Ag4AlGa3Te8 (Cm)

This crystal was derived from AgAlTe2 (Pmn21) by replacing 75% of the Al by Ga in an ordered pattern.

We optimised the atoms and lattice with plane-wave r2SCAN in VASP, keeping the symmetry. For comparison we relaxed it with PBEsol (VASP) and the machine-learned potential PET-OMat-S.

Computing times, on virtual CPUs of a shared AMD EPYC server
Method | k-points | One run
r2SCAN (VASP) | 4×4×4 | not given
r2SCAN (GPAW) | 4×4×4 | 7.2 min on 8 CPUs
PBEsol (VASP) | 4×4×4 | not given
HSE06 (VASP) | 4×4×4 | not given
PET-OMat-S | n/a | under 1 s on 1 CPU
One run is the wall time to compute the 16-atom cell from scratch, at fixed geometry with those k-points, plus any analysis of its bands, orbitals and charges, which differs between methods. HSE06 (VASP) takes its exact exchange from every second k-point along each axis.

The density of states is a broadened average over interpolated bands, and can be 20% or more from the value at the Fermi level itself.

Monoclinic, Cm (No. 8), with a = 12.571 Å, b = 8.882 Å, c = 8.892 Å, β = 90.1°
Ga 4b (0.2713, 0.250, 0.628), 2a (0.5229, 0, 0.371)
Al 2a (0.0195, 0, 0.373)
Ag 4b (0.2512, 0.249, 0.133), 2a (0.5016, 0, 0.866), 2a (0.0012, 0, 0.865)
Te 4b (0.3928, 0.250, 0.380), 2a (0.6424, 0, 0.620), 2a (0.1421, 0, 0.618), 4b (0.3743, 0.250, 0.874), 2a (0.6250, 0, 0.126), 2a (0.1214, 0, 0.128)

Formation energy (eV/atom): r2SCAN gives −0.296, PBEsol gives −0.183, PET-OMat-S gives −0.252
Volume per atom (Å³): r2SCAN gives 31.03, PBEsol gives 30.15, PET-OMat-S gives 32.06
Bulk modulus (GPa): PET-OMat-S gives 37
Density of states within 0.4 eV of E_F (states/eV per atom): r2SCAN gives 0.09, PBEsol gives 0.14

It has no band gap in r2SCAN.

At 0 K, PET-OMat-S finds no imaginary vibration at the zone centre.